Crystal record: In8SeS4Te3 (Cmm2)

The starting structure is that of InTe (I4/mcm), with 1/2 of the Te replaced by S and 1/8 of the Te replaced by Se in one ordered arrangement.

How was it computed?
The geometry is from PBEsol (VASP, 450 eV cutoff) under symmetry constraints. Values from the machine-learned potential PET-MAD-S 1.6 follow a separate relaxation.

Computing times, on virtual CPUs of a shared server
Method | k-points | One run
PBEsol (VASP) | 5×5×3 | 5.5 min on 2 CPUs
PET-MAD-S 1.6 | n/a | under 1 s on 1 CPU
One run is the wall time to compute the 16-atom cell from scratch, at fixed geometry with those k-points, plus any analysis of its bands, orbitals and charges, which differs between methods.

A machine-learned potential finds that this structure, once disturbed, distorts and gains at least 10 meV per atom. The formation energy's elemental references include the S8 molecule.

What does the calculation predict?
Method | Formation energy (eV/atom) | Volume per atom (Å³)
PBEsol | −0.345 | 27.07
PET-MAD-S 1.6 | −0.499 | 28.99

It has no band gap in PBEsol.

What is known of its stability?
At 0 K, PET-MAD-S 1.6 finds it unstable, with imaginary vibration at the zone centre (down to 42i cm⁻¹).

Where are the atoms?
The crystal is orthorhombic (Cmm2). Its primitive cell in POSCAR format:
In8SeS4Te3
1.0
0 3.3827 5.7117
0 3.3827 -5.7117
-11.2104 0 0
S Se In Te
4 1 8 3
Direct
0.3365 0.6635 0.2561
0.6635 0.3365 0.2561
0.5 0.5 0.567
0 0 0.4212
0 0 0.0804
0.5 0 0.0152
0 0.5 0.0152
0.2521 0.2521 0.2579
0.2573 0.2573 0.7351
0 0.5 0.4849
0.5 0 0.4849
0.7427 0.7427 0.7351
0.7479 0.7479 0.2579
0.1919 0.8081 0.7465
0.5 0.5 0.9401
0.8081 0.1919 0.7465